Computed properties of La2PdSiO6 (P4/mmm)

This crystal was modelled from La2PtSiO6 (P4/mmm; itself made from LaCoO3 by substitution) by replacing Pt by Pd.

PBE: plane-wave DFT (Quantum ESPRESSO), gave the structure
SevenNet-0: machine-learned potential, relaxed for itself

Computing times, on virtual CPUs of a shared server
Method | k-points | One run
PBE (Quantum ESPRESSO) | 9×9×4 | 2 min on 8 CPUs
LAK (VASP) | 9×9×4 | not given
SevenNet-0 | n/a | under 1 s on 1 CPU
One run is the wall time to compute the 10-atom cell from scratch, at fixed geometry with those k-points, plus any analysis of its bands, orbitals and charges, which differs between methods.

A machine-learned potential finds that this structure, once disturbed, distorts and gains at least 212 meV per atom. The density of states is a broadened average over interpolated bands, and can be 20% or more from the value at the Fermi level itself. The orbitals' densities at the program's own Fermi level add up to more than the PBE density of states. Two such values in three are over 10% too low, and some by half.

Property | PBE | SevenNet-0
Formation energy (eV/atom) | −2.341 | n/a
Volume per atom (Å³) | 12.31 | 12.30
Density of states at E_F (states/eV per atom) | 0.15 | n/a

It has no band gap in PBE, and the states at the Fermi level are mainly Pd d and O p.

At 0 K, SevenNet-0 finds it unstable, with imaginary vibration at the zone centre (down to 246i cm⁻¹).

data_La2PdSiO6
_symmetry_space_group_name_H-M 'P4/mmm'
_symmetry_Int_Tables_number 123
_cell_length_a 3.888
_cell_length_b 3.888
_cell_length_c 8.146
_cell_angle_alpha 90
_cell_angle_beta 90
_cell_angle_gamma 90
loop_
_atom_site_label
_atom_site_fract_x
_atom_site_fract_y
_atom_site_fract_z
O1 0 0 0.294
O2 0 0.5 0
O3 0 0.5 0.5
Si1 0 0 0.5
La1 0.5 0.5 0.2452
Pd1 0 0 0